Magnetic moments of EuNi9Si4 (I4/mcm)

The starting structure is that of SrCu9Si4 (I4/mcm), with Sr replaced by Eu, and Cu replaced by Ni.

Method
VASP relaxed the atoms and the lattice in PBE+U, with PBE PAW potentials (Si, Ni_pv, Eu), a 520 eV cutoff, Gaussian smearing of 0.1 eV, U = 6 eV on Eu f and 5×5×5 k-points along the computed cell's own vectors. The spins are collinear and spin–orbit coupling is left out, so no moment has an orbital part. An atom's moment is the part within a sphere round it, so the atoms' moments needn't add up to the cell's. In a test, a search of spin orders like the one below ended with antiparallel spins for three in four known antiferromagnets, and with parallel ones for seven in eight ferromagnets.

Computing times, on virtual CPUs of a shared Intel Xeon server
Method | k-points | Work | Runs | Total CPU time
PBE+U (VASP) | 5×5×5 | 1 cell of 28 atoms, relaxed | 4 | 42 h
A total includes any relaxation, mostly from another method's geometry, and further runs for band edges, spin states, other properties or references, whose cells and meshes can differ.

The PBE+U formation energy is against the pure elements, each relaxed by the same method, and has no fitted corrections. In a test on known compounds, such values lay typically 0.05 eV per atom from measured enthalpies, and over 0.18 in one case of ten. It doesn't show whether the crystal is stable against other compounds.

Results
Property | Method and value
Net spin moment of the 28-atom cell | PBE+U gives 14.00 μB
Formation energy | PBE+U gives −0.518 eV/atom
Volume | PBE+U gives 12.54 Å³ per atom

In PBE+U the state given has parallel spins, and no gap or one of under 0.1 eV. Its spins started with sizes of 1.5 μB on Ni and 7 μB on Eu. The crystal was first relaxed from a start with the spin of Eu opposed to those of the 3d metals, and two other patterns of signs were then tried at that geometry. The first state is the one given. The nearest other had antiparallel spins that cancel, and lay within 1 meV per atom of Eu of it, above or below. So small a difference leaves the true order open. The relaxation kept the symmetry of the atoms and their starting spins. Any distortions of under 0.02 Å were then averaged out.

Structure
The crystal is tetragonal (I4/mcm). Its 28-atom cell in extended XYZ format, in Å:
28
Lattice="-3.9134 3.9134 5.7311 3.9134 -3.9134 5.7311 3.9134 3.9134 -5.7311" pbc="T T T"
Si 1.333 5.247 1.354
Si 1.333 5.247 -1.354
Si 2.58 1.333 -1.354
Si 2.58 1.333 1.354
Si 1.333 2.58 7.085
Si 2.58 -1.333 7.085
Si 2.58 -1.333 4.377
Si 1.333 2.58 4.377
Ni -2.323 3.37 5.731
Ni 0.544 1.591 0
Ni 3.37 2.323 5.731
Ni 2.323 3.37 0
Ni 6.236 0.544 0
Ni -1.017 4.931 2.111
Ni 1.017 2.896 2.111
Ni 4.931 -1.017 3.621
Ni 2.896 1.017 3.621
Ni 1.017 4.931 3.621
Ni -1.017 2.896 3.621
Ni 2.896 -1.017 2.111
Ni -0.544 1.591 5.731
Ni 1.591 0.544 5.731
Ni 0 3.913 0
Ni 3.913 0 0
Ni 4.931 1.017 2.111
Ni 4.457 2.323 0
Eu 0 0 2.866
Eu 0 0 8.597

Spin moments in μB, in the same order of atoms:
PBE+U: 0.00 0.00 0.00 0.00 0.00 0.00 0.00 0.00 −0.01 −0.01 −0.01 −0.01 −0.01 0.00 0.00 0.00 0.00 0.00 0.00 0.00 −0.01 −0.01 0.01 0.01 0.00 −0.01 6.66 6.66